Computed properties of SrAgAsS4 (I-4)

This crystal was built from BaAgAsS4 (I-4) by replacing Ba by Sr.

Method
VASP relaxed the cell in HSE06, with PBE PAW potentials (S, As, Sr_sv, Ag), a 520 eV cutoff, Gaussian smearing of 0.02 eV, 25% exact exchange screened at 0.2 1/Å, and energies, forces and stresses corrected to twice the k-points along each axis by r2SCAN's change. A copy was also relaxed with r2SCAN (VASP) and the machine-learned potential SevenNet-0.

Computing times, on virtual CPUs of a shared Intel Xeon server
Method | k-points | One run
HSE06 (VASP) | 3×3×3 | 7.2 min on 2 CPUs
r2SCAN (VASP) | 5×5×5 | 3.5 min on 1 CPU
MVS (VASP) | 5×5×5 | 3.6 min on 1 CPU
r2SCANh (VASP) | 3×3×3 | 2.7 min on 4 CPUs
HSE06+BSE (VASP) | 5×5×5 | 18 min on 16 CPUs
SevenNet-0 | n/a | under 1 s on 1 CPU
One run is the wall time to compute the 7-atom cell from scratch, at fixed geometry with those k-points, plus any analysis of its bands, orbitals and charges, which differs between methods. Semilocal runs correct the energies, forces and stresses of HSE06 (VASP) for a coarse k-mesh, and a single run's time leaves them out. The time of a method with +BSE in its name includes its semilocal bands and screening, but not the run whose gap it borrows.

A machine-learned potential finds that this structure, once disturbed, distorts and gains at least 33 meV per atom. The formation energy's elemental references include the S8 molecule. The HSE06 k-mesh is coarse, which can put its gap about 0.05 eV off.

Structure
The crystal is tetragonal (I-4). Its primitive cell in POSCAR format:
SrAgAsS4
1.0
-3.4292 3.4292 4.4246
3.4292 -3.4292 4.4246
3.4292 3.4292 -4.4246
S As Ag Sr
4 1 1 1
Direct
0.152 0.6976 0.112
0.96 0.848 0.5456
0.5856 0.04 0.888
0.3024 0.4144 0.4544
0.25 0.75 0.5
0 0 0
0.5 0.5 0

Sr has 4 S at 2.94 Å; Ag has 4 S at 2.55 Å; As has 4 S at 2.17 Å.

Stability
At 0 K, SevenNet-0 finds it unstable against strain.

Properties
Property | Method and value
Band gap (eV) | HSE06 gives 3.05, r2SCAN gives 1.97
Formation energy (eV/atom) | HSE06 gives −0.702, r2SCAN gives −0.741, SevenNet-0 gives −0.610
Volume per atom (Å³) | HSE06 gives 29.73, r2SCAN gives 28.77, SevenNet-0 gives 29.12
Harmonic-mean electron mass (m_e) | r2SCAN gives 3.694

Excitons were added by the Bethe-Salpeter equation (HSE06+BSE, in VASP), on r2SCAN bands moved rigidly to the gap of HSE06. In tests, such excitons' binding energies lay 10 to 90% above those of published calculations. The ions are held still. In a polar crystal their screening weakens the real binding, at times severalfold if it is well under 1 eV. HSE06's gap is often 1 to 3 eV too narrow in a wide-gap crystal, and about 1 eV in a thin film, which puts the excitons too low by as much, and an index up to 15% too high. In HSE06+BSE, the lowest direct exciton's binding energy is 0.76 eV and the lowest bright exciton's energy is 2.35 eV. The binding energy counts from the smallest direct gap, and that exciton is dark or weak.